Relaxed structures from a DFT study of Be on C's site in SiC (F-43m)

They can include metastable forms and reference structures, such as a clean host or a free molecule. Learned potentials proposed many of the starting structures, and made any amorphous part.

A periodic cell (BeC35Si36, charge -2), relaxed in r2SCAN:
72
Lattice="0 -4.3567 8.7134 8.7134 0 4.3567 -4.3567 8.7134 0" pbc="T T T"
Be 1.094 1.087 1.092
C -1.133 3.32 1.09
Si 2.224 -0.05 2.228
Si -0.034 2.232 2.217
Si -2.194 4.381 2.179
Si 0.014 6.511 2.177
C 1.09 -1.136 3.32
C -1.121 1.1 3.311
C 3.317 1.085 3.313
C 1.091 3.32 3.308
C -1.091 5.444 3.279
C 3.265 5.443 3.264
C 1.091 7.614 3.266
Si 0.001 0.006 4.347
Si 2.184 2.19 4.336
Si 4.381 0.002 4.373
Si -2.184 2.181 4.372
Si 6.549 2.185 4.357
Si -0.001 4.367 4.376
Si 4.358 4.366 4.356
Si -2.179 6.52 4.382
Si 2.173 6.519 4.358
C 3.278 -1.088 5.448
C 1.095 1.109 5.423
C 3.275 3.273 5.448
C 1.089 5.448 5.448
C 3.223 7.585 5.444
C 5.471 1.093 5.461
C -1.093 3.272 5.45
C -3.269 5.429 5.471
C 5.427 5.467 5.452
Si -0.004 -2.177 6.545
Si 2.179 0.02 6.511
Si 6.56 0.006 6.543
Si -0.002 2.18 6.526
Si 4.368 2.185 6.534
Si 2.177 4.361 6.535
Si 0.015 6.533 6.531
Si 4.346 6.555 6.541
Si -2.182 4.349 6.558
C 5.451 -1.085 7.62
C 1.089 -1.04 7.572
C -1.09 1.093 7.618
C 3.274 1.095 7.613
C -3.278 3.218 7.586
C 1.088 3.263 7.62
C 5.442 3.278 7.632
C -1.056 5.449 7.582
C 3.262 5.445 7.632
Si 6.526 -2.175 8.714
Si 2.215 -2.127 8.669
Si 0 -0.005 8.707
Si 4.375 0.012 8.707
Si -2.183 2.188 8.713
Si 2.177 2.17 8.708
Si -0.025 4.353 8.706
Si 4.353 4.36 8.724
C 5.422 -3.272 9.785
C 7.619 -1.089 9.8
C 3.316 -1.047 9.795
C 1.107 1.068 9.8
C 5.442 1.095 9.796
C -1.046 3.214 9.805
C 3.257 3.261 9.797
Si 4.345 -2.178 10.887
Si 2.189 -0.017 10.888
Si 6.531 0.006 10.887
Si 4.352 2.162 10.882
Si 2.156 4.358 10.874
C 7.575 -3.27 11.933
C 5.445 -1.085 11.98
Si 4.312 4.316 13.028

A periodic cell (BeC35Si36), relaxed in r2SCAN:
72
Lattice="0 -4.3567 8.7134 8.7134 0 4.3567 -4.3567 8.7134 0" pbc="T T T"
Si 0.014 0.055 0.026
C -1.166 3.337 1.081
Be 1.31 1.316 1.309
Si -0.205 2.239 2.233
Si -2.212 4.398 2.19
Si 0.046 6.503 2.189
Si 2.257 -0.164 2.255
C 1.089 -1.155 3.334
C -1.162 1.088 3.335
C 3.303 1.075 3.294
C 1.097 3.263 3.255
C -1.079 5.443 3.279
C 3.272 5.449 3.271
C 1.116 7.624 3.277
Si 2.183 2.171 4.337
Si -0.001 0.002 4.356
Si 4.384 -0.007 4.372
Si 6.517 2.201 4.359
Si 0.006 4.354 4.358
Si 4.355 4.362 4.36
Si -2.168 6.508 4.395
Si 2.21 6.547 4.36
C 3.284 -1.09 5.448
C 1.091 1.109 5.419
C -1.085 3.267 5.448
C 3.269 3.264 5.438
C 1.131 5.451 5.423
C 5.457 1.096 5.458
C -3.264 5.431 5.474
C 5.423 5.47 5.451
C 3.29 7.664 5.47
Si 0 -2.159 6.523
Si 2.19 0.037 6.497
Si 0.005 2.178 6.532
Si 4.362 2.189 6.536
Si -2.161 4.354 6.542
Si 2.188 4.353 6.533
Si 0.04 6.536 6.51
Si 6.527 0.01 6.556
Si 4.353 6.542 6.556
C 1.087 -1.026 7.546
C 5.445 -1.088 7.627
C -1.09 1.089 7.617
C 3.275 1.097 7.62
C 1.099 3.261 7.621
C 5.437 3.281 7.634
C -1.017 5.434 7.56
C 3.26 5.446 7.63
C -3.25 3.298 7.666
Si 2.244 -2.119 8.518
Si 6.531 -2.175 8.714
Si 0.004 0.002 8.708
Si 4.36 0.01 8.711
Si -2.164 2.173 8.727
Si 2.189 2.179 8.717
Si 6.503 2.191 8.749
Si 0.011 4.347 8.717
Si 4.354 4.366 8.727
C 5.451 -3.271 9.807
C 3.282 -1.095 9.798
C 7.612 -1.084 9.798
C 1.116 1.067 9.798
C 5.419 1.106 9.839
C -1.02 3.195 9.807
C 3.271 3.275 9.818
Si 4.352 -2.194 10.886
Si 2.187 -0.016 10.878
Si 6.526 0.003 10.896
Si 4.353 2.196 10.919
Si 2.19 4.367 10.903
C 7.634 -3.234 11.996
C 5.429 -1.087 11.974

A periodic cell (BeC35Si36, atomic moments summing to 1.2 μB), relaxed in r2SCAN:
72
Lattice="0 -4.3567 8.7134 8.7134 0 4.3567 -4.3567 8.7134 0" pbc="T T T"
Be 1.096 1.169 1.102
C -1.13 3.316 1.099
Si 2.188 4.345 2.179
Si -2.198 4.387 2.191
Si 0.026 6.515 2.184
Si 2.289 -0.08 2.256
Si -0.126 2.241 2.288
C 1.092 -1.1 3.293
C -1.149 1.09 3.341
C 3.306 1.103 3.296
C 1.093 3.299 3.301
C 3.27 5.446 3.271
C -1.086 5.453 3.279
C 1.097 7.624 3.27
Si -0.001 0.011 4.368
Si 4.386 0.005 4.376
Si 2.184 2.191 4.359
Si 6.538 2.194 4.369
Si 0 4.37 4.377
Si 4.362 4.365 4.362
Si -2.168 6.532 4.381
Si 2.178 6.521 4.353
C 3.283 -1.081 5.448
C 1.096 1.103 5.439
C 1.112 5.45 5.441
C 5.463 1.1 5.462
C -1.086 3.273 5.456
C 3.279 3.273 5.45
C -3.262 5.445 5.463
C 5.436 5.468 5.452
C 3.239 7.607 5.459
Si 0.009 -2.169 6.543
Si 2.193 0.022 6.524
Si 0.007 2.183 6.538
Si 4.367 2.191 6.542
Si -2.167 4.361 6.544
Si 2.191 4.361 6.538
Si 0.04 6.543 6.516
Si 4.354 6.546 6.543
Si 6.539 0.01 6.555
C 1.102 -1.061 7.6
C 5.453 -1.083 7.629
C -1.079 1.091 7.629
C 3.282 1.096 7.625
C -3.263 3.254 7.616
C 1.105 3.264 7.623
C 5.444 3.282 7.639
C -1.017 5.44 7.565
C 3.271 5.454 7.633
Si 2.318 -2.121 8.614
Si 6.54 -2.169 8.718
Si 0.01 -0.004 8.722
Si 4.383 0.022 8.715
Si -2.172 2.177 8.718
Si 2.188 2.176 8.715
Si 0.016 4.356 8.703
Si 4.356 4.366 8.725
Si 6.513 2.193 8.751
C 5.443 -3.263 9.797
C 3.321 -1.053 9.808
C 7.628 -1.087 9.811
C 1.109 1.076 9.806
C 5.441 1.101 9.828
C -1.046 3.236 9.796
C 3.267 3.27 9.808
Si 4.372 -2.167 10.893
Si 6.541 0.007 10.9
Si 4.349 2.17 10.893
Si 2.167 4.359 10.88
C 7.6 -3.252 11.963
C 5.453 -1.081 11.989
Si 4.267 4.287 13.006

A periodic cell (BeC35Si36, charge +2), relaxed in r2SCAN:
72
Lattice="0 -4.3567 8.7134 8.7134 0 4.3567 -4.3567 8.7134 0" pbc="T T T"
C -1.143 3.267 1.054
Si -0.198 1.979 1.997
Be 2.235 2.128 2.124
Si 2.3 -0.094 2.183
Si -2.213 4.34 2.162
Si -0.001 6.501 2.167
C 1.081 -1.072 3.21
C 1.11 3.135 3.154
C -1.098 5.41 3.238
C 1.066 7.605 3.247
C -1.15 1.041 3.282
C 3.281 1.114 3.255
C 3.249 5.442 3.269
Si -0.019 -0.013 4.34
Si 6.498 2.176 4.33
Si -0.032 4.289 4.306
Si 4.339 4.352 4.349
Si -2.183 6.51 4.334
Si 2.144 6.509 4.345
Si 4.367 -0.027 4.358
Si 8.531 0.069 4.436
Si 2.169 2.148 4.441
C 3.253 -1.108 5.42
C 5.428 1.074 5.434
C -1.107 3.236 5.431
C 3.261 3.253 5.443
C -3.283 5.437 5.423
C 1.077 5.389 5.397
C 5.421 5.438 5.431
C 1.07 1.051 5.455
C 3.189 7.575 5.46
Si -0.025 -2.207 6.519
Si 2.177 -0.037 6.539
Si 6.48 -0.044 6.544
Si -0.016 2.162 6.535
Si 4.348 2.156 6.535
Si -2.204 4.345 6.52
Si 2.172 4.343 6.524
Si 0.001 6.502 6.489
Si 4.329 6.52 6.508
C 1.073 -1.15 7.649
C 5.404 -1.126 7.627
C -1.101 1.082 7.62
C 3.254 1.056 7.625
C 1.091 3.246 7.605
C 5.426 3.25 7.614
C -1.067 5.401 7.58
C 3.259 5.434 7.608
C -3.304 3.335 7.691
Si 2.301 -2.181 8.622
Si 6.538 -2.194 8.693
Si -0.023 -0.022 8.71
Si 4.358 0.001 8.711
Si -2.207 2.172 8.705
Si 2.175 2.166 8.697
Si 6.505 2.164 8.708
Si 0.015 4.329 8.684
Si 4.34 4.342 8.698
C 5.447 -3.293 9.772
C 3.278 -1.104 9.838
C 7.618 -1.101 9.788
C 1.078 1.072 9.78
C 5.42 1.09 9.823
C -1.064 3.231 9.765
C 3.255 3.252 9.791
Si 4.488 -2.182 10.884
Si 6.539 0.006 10.878
Si 2.168 0.069 10.878
Si 4.335 2.201 10.909
Si 2.163 4.327 10.867
C 7.555 -3.262 11.935
C 5.443 -1.071 11.973

A periodic cell (BeC35Si36, charge +2, atomic moments summing to 0.9 μB), relaxed in r2SCAN:
72
Lattice="0 -4.3567 8.7134 8.7134 0 4.3567 -4.3567 8.7134 0" pbc="T T T"
C -1.099 3.237 1.067
Si 2.21 -0.087 2.232
Si -0.131 2.092 2.182
Be 2.16 2.108 2.156
Si -2.196 4.331 2.17
Si -0.017 6.522 2.169
C 1.119 3.201 3.21
C -1.094 5.414 3.243
C 1.068 7.618 3.245
C 1.065 -1.112 3.259
C -1.145 1.038 3.293
C 3.263 1.117 3.263
C 3.263 5.445 3.265
Si 6.519 2.159 4.343
Si -0.014 4.324 4.327
Si -2.183 6.499 4.348
Si 2.167 6.533 4.337
Si -0.021 -0.025 4.357
Si 4.359 -0.021 4.357
Si 4.346 4.345 4.353
Si 2.175 2.164 4.461
C 3.254 -1.105 5.419
C 1.067 1.061 5.448
C 5.433 1.074 5.436
C -1.094 3.233 5.416
C -3.281 5.425 5.429
C 1.095 5.418 5.4
C 5.435 5.427 5.433
C 3.262 7.625 5.437
C 3.269 3.26 5.459
Si -0.024 -2.198 6.503
Si 2.172 -0.028 6.525
Si 6.502 -0.031 6.529
Si -0.017 2.163 6.534
Si 4.352 2.153 6.543
Si -2.186 4.327 6.498
Si 2.168 4.353 6.53
Si 0.001 6.512 6.491
Si 4.341 6.514 6.513
C 1.059 -1.112 7.6
C 5.415 -1.122 7.612
C -1.102 1.075 7.619
C 3.248 1.055 7.621
C 5.434 3.245 7.617
C -3.275 3.271 7.62
C 1.08 3.252 7.607
C -1.067 5.402 7.56
C 3.258 5.437 7.608
Si 2.184 -2.24 8.569
Si 6.531 -2.191 8.689
Si -0.014 -0.021 8.7
Si 4.332 -0.031 8.699
Si -2.201 2.16 8.699
Si 2.169 2.171 8.691
Si 6.499 2.154 8.715
Si -0.008 4.338 8.686
Si 4.342 4.342 8.695
C 5.44 -3.291 9.77
C 3.219 -1.145 9.827
C 7.605 -1.104 9.79
C 1.066 1.088 9.778
C 5.408 1.06 9.809
C -1.112 3.263 9.776
C 3.254 3.25 9.784
Si 4.458 -2.188 10.882
Si 6.531 -0.006 10.882
Si 2.165 0.079 10.876
Si 4.34 2.175 10.878
Si 2.165 4.331 10.862
C 7.581 -3.268 11.938
C 5.446 -1.088 11.982
Si 8.651 -4.343 13.011

A periodic cell (BeC35Si36, charge +4), relaxed in r2SCAN:
72
Lattice="0 -4.3567 8.7134 8.7134 0 4.3567 -4.3567 8.7134 0" pbc="T T T"
C -1.104 3.251 1.057
Si -0.172 2.24 2.25
Be 2.165 2.166 2.167
Si -2.212 4.345 2.177
Si -0.008 6.512 2.171
Si 2.254 -0.185 2.256
C 3.22 1.112 3.22
C 1.124 3.214 3.221
C -1.094 5.417 3.245
C 1.067 7.618 3.247
C 1.055 -1.118 3.255
C -1.112 1.045 3.255
C 3.266 5.441 3.267
Si 6.511 2.155 4.349
Si 2.145 6.515 4.335
Si -0.017 -0.025 4.36
Si 4.351 -0.028 4.354
Si -0.027 4.341 4.35
Si 4.348 4.335 4.351
Si -2.182 6.494 4.356
Si 2.167 2.159 4.47
C 3.247 -1.104 5.422
C 5.417 1.076 5.426
C -1.095 3.237 5.424
C -3.281 5.423 5.428
C 1.088 5.418 5.42
C 5.433 5.424 5.428
C 3.259 7.614 5.448
C 1.06 1.059 5.451
C 3.266 3.255 5.451
Si -0.016 -2.201 6.496
Si 2.175 -0.014 6.521
Si 6.492 -0.021 6.518
Si -0.019 2.164 6.538
Si 4.346 2.158 6.54
Si -2.191 4.334 6.496
Si 2.171 4.344 6.533
Si 0.001 6.524 6.499
Si 4.341 6.492 6.518
C 1.05 -1.109 7.609
C 5.423 -1.118 7.614
C -1.102 1.071 7.613
C 3.247 1.058 7.622
C 5.434 3.243 7.614
C -3.261 3.255 7.614
C 1.077 3.253 7.606
C -1.097 5.407 7.601
C 3.258 5.428 7.608
Si 2.242 -2.122 8.545
Si 6.541 -2.194 8.687
Si -0.017 -0.002 8.697
Si 4.35 -0.013 8.686
Si -2.194 2.136 8.697
Si 2.169 2.176 8.688
Si 6.501 2.165 8.714
Si 0.009 4.336 8.693
Si 4.343 4.338 8.694
C 5.456 -3.292 9.776
C 3.22 -1.143 9.836
C 7.61 -1.108 9.788
C 1.066 1.091 9.775
C 5.426 1.056 9.804
C -1.101 3.248 9.763
C 3.26 3.247 9.786
Si 4.469 -2.197 10.879
Si 6.538 -0.017 10.882
Si 2.164 0.104 10.875
Si 4.339 2.154 10.856
Si 2.168 4.32 10.86
C 7.616 -3.27 11.971
C 5.448 -1.098 11.98
Si 4.214 4.207 12.922

A periodic cell (BeC35Si36, charge -1, atomic moments summing to 0.6 μB), relaxed in r2SCAN:
72
Lattice="0 -4.3567 8.7134 8.7134 0 4.3567 -4.3567 8.7134 0" pbc="T T T"
Be 1.137 1.111 1.128
C -1.137 3.312 1.088
Si -0.11 2.211 2.238
Si -2.199 4.381 2.182
Si 0.02 6.509 2.18
Si 2.261 -0.059 2.266
C 1.094 -1.133 3.322
C -1.143 1.086 3.33
C 3.331 1.088 3.326
C 1.09 3.286 3.283
C -1.088 5.441 3.277
C 3.264 5.442 3.264
C 1.097 7.617 3.267
Si 2.187 2.182 4.343
Si 0.001 0.003 4.356
Si 4.39 -0.001 4.38
Si 6.529 2.192 4.355
Si 0.002 4.357 4.363
Si 4.355 4.365 4.357
Si -2.175 6.517 4.383
Si 2.184 6.527 4.352
C 3.282 -1.09 5.447
C 1.094 1.106 5.426
C -1.092 3.266 5.447
C 3.273 3.272 5.447
C 1.109 5.446 5.432
C 3.248 7.619 5.448
C 5.47 1.094 5.465
C -3.271 5.431 5.466
C 5.428 5.466 5.451
Si -0.006 -2.169 6.529
Si 2.183 0.02 6.508
Si 0 2.178 6.529
Si 4.364 2.184 6.535
Si -2.177 4.351 6.542
Si 2.183 4.358 6.534
Si 0.027 6.532 6.515
Si 4.356 6.555 6.544
Si 6.544 0.006 6.55
C 5.446 -1.089 7.62
C 1.087 -1.046 7.569
C -1.094 1.094 7.621
C 3.273 1.092 7.616
C -3.275 3.255 7.616
C 1.092 3.262 7.618
C 5.439 3.277 7.632
C -1.035 5.434 7.56
C 3.263 5.451 7.627
Si 2.24 -2.145 8.599
Si 6.527 -2.174 8.712
Si 0 -0.004 8.708
Si 4.363 0.005 8.708
Si -2.18 2.188 8.723
Si 2.178 2.17 8.708
Si 6.512 2.183 8.739
Si -0.013 4.348 8.705
Si 4.35 4.363 8.72
C 5.424 -3.27 9.785
C 3.295 -1.075 9.792
C 7.613 -1.085 9.799
C 1.106 1.067 9.799
C 5.427 1.096 9.815
C -1.043 3.218 9.809
C 3.257 3.266 9.8
Si 4.348 -2.183 10.889
Si 2.183 -0.022 10.882
Si 6.528 0.007 10.892
Si 4.345 2.174 10.892
Si 2.152 4.359 10.869
C 7.57 -3.251 11.931
C 5.437 -1.082 11.978
Si 4.279 4.357 13.004

A periodic cell (BeC35Si36, charge +1, atomic moments summing to 0.6 μB), relaxed in r2SCAN:
72
Lattice="0 -4.3567 8.7134 8.7134 0 4.3567 -4.3567 8.7134 0" pbc="T T T"
C -1.148 3.324 1.089
Be 1.293 1.354 1.307
Si -2.209 4.394 2.194
Si 0.045 6.505 2.192
Si 2.313 -0.173 2.29
Si -0.218 2.247 2.294
C 1.086 -1.122 3.309
C 3.291 1.097 3.28
C 1.098 3.276 3.27
C -1.082 5.45 3.277
C 3.275 5.452 3.273
C 1.111 7.63 3.274
C -1.173 1.082 3.35
Si -0.005 0.011 4.371
Si 4.388 -0.006 4.375
Si 2.181 2.184 4.357
Si 6.52 2.201 4.363
Si 0.004 4.365 4.367
Si 4.359 4.362 4.36
Si -2.162 6.517 4.392
Si 2.204 6.543 4.354
C 3.285 -1.083 5.447
C 1.093 1.105 5.433
C 3.275 3.269 5.443
C 1.135 5.454 5.423
C 5.453 1.101 5.456
C -1.083 3.27 5.45
C -3.262 5.441 5.465
C 5.431 5.468 5.45
C 3.284 7.658 5.471
Si 0.008 -2.16 6.527
Si 2.197 0.033 6.511
Si 0.007 2.182 6.538
Si 4.362 2.193 6.54
Si -2.158 4.358 6.534
Si 2.194 4.357 6.534
Si 0.052 6.541 6.503
Si 4.354 6.539 6.548
Si 6.522 0.011 6.557
C 5.447 -1.087 7.629
C 1.095 -1.05 7.578
C -1.082 1.088 7.624
C 3.279 1.098 7.625
C 1.107 3.263 7.622
C 5.439 3.282 7.638
C -1 5.428 7.55
C 3.266 5.451 7.631
C -3.246 3.297 7.657
Si 2.319 -2.115 8.515
Si 6.54 -2.171 8.716
Si 0.009 0.001 8.718
Si 4.37 0.019 8.71
Si -2.166 2.168 8.722
Si 2.193 2.181 8.718
Si 0.03 4.352 8.709
Si 4.355 4.368 8.725
Si 6.496 2.195 8.76
C 5.457 -3.267 9.806
C 3.29 -1.085 9.806
C 7.62 -1.084 9.805
C 1.113 1.074 9.801
C 5.423 1.105 9.846
C -1.03 3.218 9.797
C 3.273 3.277 9.818
Si 4.373 -2.179 10.886
Si 2.188 -0.005 10.886
Si 6.534 0.005 10.9
Si 4.35 2.191 10.914
Si 2.19 4.366 10.898
C 7.634 -3.23 11.995
C 5.44 -1.085 11.98
Si 8.687 -4.347 13.057

A periodic cell (BeC35Si36, charge +1, atomic moments summing to 1.8 μB), relaxed in r2SCAN:
72
Lattice="0 -4.3567 8.7134 8.7134 0 4.3567 -4.3567 8.7134 0" pbc="T T T"
Be 1.1 1.088 1.097
C -1.108 3.31 1.09
Si -2.192 4.388 2.196
Si 0.03 6.518 2.192
Si 2.311 -0.11 2.31
Si -0.103 2.308 2.302
C 1.092 -1.111 3.309
C -1.103 1.095 3.306
C 3.312 1.106 3.308
C 1.112 3.309 3.305
C -1.08 5.452 3.282
C 3.278 5.45 3.275
C 1.1 7.627 3.274
Si 0.011 0.012 4.376
Si 4.394 0.004 4.386
Si -2.186 2.199 4.386
Si 2.195 2.195 4.372
Si 6.538 2.191 4.366
Si 0.004 4.379 4.388
Si 4.367 4.365 4.365
Si -2.162 6.524 4.393
Si 2.174 6.52 4.356
C 1.098 1.111 5.444
C 3.284 -1.08 5.456
C 5.468 1.103 5.465
C -1.081 3.278 5.458
C 3.283 3.28 5.456
C -3.261 5.444 5.466
C 1.107 5.453 5.457
C 5.445 5.465 5.454
C 3.247 7.606 5.46
Si 0.007 -2.168 6.534
Si 4.391 -2.161 6.532
Si 2.198 0.035 6.52
Si 6.544 0.012 6.548
Si 0.009 2.191 6.544
Si 4.37 2.194 6.545
Si -2.171 4.361 6.542
Si 2.193 4.363 6.547
Si 4.361 6.539 6.547
C 5.46 -1.078 7.632
C 1.091 -1.048 7.599
C -1.08 1.1 7.629
C 3.282 1.101 7.628
C -3.256 3.244 7.605
C 1.1 3.274 7.629
C 5.453 3.281 7.637
C -1.054 5.448 7.605
C 3.276 5.454 7.636
Si 2.303 -2.049 8.604
Si 6.546 -2.167 8.72
Si 0.01 0.021 8.718
Si 4.386 0.027 8.711
Si -2.171 2.177 8.721
Si 2.188 2.185 8.715
Si 0.016 4.362 8.716
Si 4.361 4.366 8.725
C 5.446 -3.257 9.799
C 3.311 -1.053 9.819
C 7.631 -1.079 9.81
C 1.11 1.086 9.807
C 5.456 1.098 9.816
C -1.05 3.243 9.803
C 3.271 3.272 9.807
Si 4.379 -2.168 10.9
Si 2.194 0.01 10.898
Si 6.546 0.008 10.902
Si 4.353 2.165 10.879
Si 2.165 4.358 10.875
C 7.599 -3.25 11.956
C 5.457 -1.077 11.991
Si 4.244 4.249 12.957

A periodic cell (BeC35Si36, charge +3, atomic moments summing to 0.5 μB), relaxed in r2SCAN:
72
Lattice="0 -4.3567 8.7134 8.7134 0 4.3567 -4.3567 8.7134 0" pbc="T T T"
C -1.125 3.264 1.061
Be 2.207 2.15 2.137
Si 2.256 -0.13 2.21
Si -0.175 2.135 2.156
Si -2.217 4.346 2.173
Si -0.011 6.514 2.171
C 1.062 -1.092 3.236
C 3.239 1.118 3.236
C 1.11 3.179 3.191
C -1.101 5.418 3.243
C 1.062 7.617 3.249
C -1.138 1.046 3.278
C 3.254 5.447 3.273
Si 6.505 2.166 4.346
Si -0.033 4.322 4.331
Si -2.186 6.508 4.345
Si 2.142 6.521 4.342
Si 4.218 8.663 4.318
Si -0.022 -0.019 4.356
Si 4.351 -0.023 4.355
Si 4.339 4.346 4.354
Si 2.161 2.157 4.458
C 3.245 -1.1 5.423
C 5.418 1.078 5.432
C -1.104 3.24 5.429
C 3.259 3.257 5.45
C -3.285 5.435 5.426
C 1.081 5.409 5.408
C 5.423 5.434 5.432
C 1.059 1.056 5.457
C 3.222 7.6 5.457
Si -0.021 -2.2 6.511
Si 2.172 -0.023 6.534
Si 6.484 -0.028 6.533
Si -0.021 2.167 6.539
Si 4.342 2.159 6.541
Si -2.2 4.342 6.507
Si 2.167 4.348 6.53
Si -0.002 6.518 6.493
Si 4.33 6.508 6.517
C 1.059 -1.126 7.633
C 5.409 -1.118 7.622
C -1.106 1.078 7.618
C 3.246 1.06 7.627
C 5.426 3.249 7.617
C -3.286 3.294 7.649
C 1.081 3.253 7.607
C -1.082 5.406 7.586
C 3.254 5.433 7.611
Si 2.27 -2.149 8.583
Si 6.535 -2.191 8.692
Si -0.022 -0.007 8.705
Si 4.349 -0.004 8.703
Si -2.205 2.155 8.7
Si 2.169 2.176 8.695
Si 6.497 2.167 8.716
Si 0.008 4.337 8.689
Si 4.338 4.344 8.699
C 5.449 -3.29 9.777
C 3.246 -1.115 9.842
C 7.609 -1.104 9.792
C 1.067 1.088 9.779
C 5.417 1.075 9.816
C -1.09 3.244 9.761
C 3.255 3.254 9.792
Si 4.476 -2.186 10.884
Si 6.533 -0.003 10.882
Si 2.161 0.092 10.881
Si 4.333 2.179 10.884
Si 2.166 4.328 10.87
C 7.588 -3.263 11.961
C 5.444 -1.083 11.983

A periodic cell (BeC71Si72, atomic moments summing to 1.2 μB), relaxed in r2SCAN:
144
Lattice="-8.7134 -6.535 6.535 -8.7134 -6.535 -6.535 8.7134 -6.535 6.535" pbc="T T T"
Si -6.422 -6.614 -4.292
C -7.622 -7.635 -3.256
C -5.412 -5.437 -3.242
Si -10.886 -8.709 -2.182
Si -6.532 -8.723 -2.166
Si -4.336 -6.54 -2.161
C -9.803 -11.979 -1.089
C -11.969 -9.798 -1.097
C -7.623 -9.806 -1.084
C -3.273 -9.8 -1.091
C -9.801 -7.623 -1.087
C -5.446 -7.622 -1.087
C -3.257 -5.445 -1.081
Si -8.714 -13.066 0.005
Si -4.357 -13.069 0.001
Si -10.889 -10.89 -0.001
Si -6.535 -10.893 0.003
Si -2.19 -10.885 0.005
Si -8.713 -8.713 0.002
Si -4.358 -8.711 0.003
Si 0.004 -8.726 0.007
Si -6.54 -6.534 -0.001
Si -2.17 -6.536 0.004
Si -4.364 -4.362 -0.001
Si -2.2 -2.199 -0.005
C -9.803 -14.158 1.091
C -11.977 -11.981 1.087
C -7.623 -11.979 1.09
C -3.27 -11.98 1.092
Be 1.088 -11.908 1.094
C -9.801 -9.803 1.089
C -5.445 -9.802 1.09
C -1.143 -9.763 1.091
C -7.623 -7.625 1.09
C -3.281 -7.609 1.089
C 1.089 -7.632 1.09
C -5.454 -5.444 1.088
C -1.077 -5.446 1.084
C -3.278 -3.278 1.087
C 1.09 -3.266 1.089
C -1.129 -1.122 1.099
Si -8.712 -15.246 2.179
Si -10.891 -13.07 2.179
Si -6.534 -13.066 2.176
Si -2.194 -13.069 2.19
Si -13.057 -10.886 2.175
Si -8.712 -10.894 2.177
Si -4.358 -10.889 2.182
Si -10.888 -8.712 2.177
Si -6.534 -8.713 2.178
Si -2.204 -8.691 2.184
Si 2.174 -8.725 2.173
Si -8.708 -6.535 2.18
Si -4.36 -6.526 2.175
Si 0.003 -6.537 2.178
Si -2.166 -4.357 2.166
Si 2.174 -4.359 2.181
Si 0.002 -2.181 2.177
Si -0.141 -10.845 2.271
C -3.244 -5.444 3.243
C -11.974 -14.163 3.272
C -7.62 -14.153 3.261
C -3.276 -14.162 3.272
C -9.801 -11.983 3.267
C -5.445 -11.979 3.268
C -1.164 -11.986 3.335
C -11.974 -9.8 3.27
C -7.623 -9.807 3.263
C -3.278 -9.796 3.276
C 1.077 -9.784 3.293
C -9.801 -7.624 3.267
C -5.445 -7.623 3.265
C -1.091 -7.62 3.268
C 3.263 -7.629 3.266
C 1.088 -5.446 3.271
C -1.085 -3.267 3.265
C 3.267 -3.269 3.269
Si -6.528 -15.238 4.345
Si -8.714 -8.724 4.345
Si -4.319 -4.354 4.322
Si -10.886 -15.253 4.361
Si -8.711 -13.073 4.356
Si -4.36 -13.067 4.362
Si -0.008 -13.064 4.359
Si -10.888 -10.894 4.356
Si -6.534 -10.893 4.357
Si -2.216 -10.889 4.392
Si 2.17 -10.891 4.355
Si -4.362 -8.71 4.361
Si -0.007 -8.701 4.37
Si 4.352 -8.717 4.353
Si -6.526 -6.53 4.353
Si -2.175 -6.532 4.353
Si 2.177 -6.536 4.358
Si 0 -4.357 4.359
Si 4.355 -4.358 4.358
C -7.613 -16.323 5.424
C -9.797 -14.165 5.449
C -5.444 -14.157 5.446
C -7.622 -11.983 5.444
C 1.086 -11.98 5.443
C -9.801 -9.804 5.445
C -5.449 -9.803 5.449
C 3.263 -9.803 5.445
C -7.623 -7.637 5.434
C -3.259 -7.627 5.443
C 5.44 -7.627 5.443
C -5.37 -5.452 5.38
C 3.267 -5.446 5.447
C -3.291 -11.98 5.471
C -1.095 -9.801 5.454
C 1.085 -7.616 5.454
Si -6.394 -17.383 6.441
Si -4.331 -15.228 6.529
Si -6.538 -13.074 6.537
Si -2.174 -13.062 6.539
Si -8.707 -10.894 6.532
Si -4.368 -10.894 6.549
Si 0.001 -10.889 6.537
Si -6.534 -8.716 6.537
Si -2.178 -8.714 6.539
Si 2.177 -8.71 6.535
Si 8.604 -6.614 6.468
Si -4.34 -6.536 6.525
C -5.394 -16.301 7.623
C -3.253 -14.147 7.625
C -5.457 -11.983 7.631
C -1.08 -11.98 7.626
C -3.257 -9.815 7.628
C 1.089 -9.799 7.624
C -5.404 -7.658 7.617
C 3.268 -7.622 7.623
Si -4.362 -13.073 8.71
Si -2.171 -10.898 8.715
Si 2.177 -10.889 8.712
Si -4.333 -8.735 8.719
Si 4.355 -8.713 8.711
C -3.277 -11.981 9.795
C 1.093 -11.981 9.805
C -1.085 -9.805 9.804
C 3.273 -9.802 9.796
Si -2.197 -13.075 10.875
Si 0.009 -10.892 10.893
C -1.122 -11.972 11.956
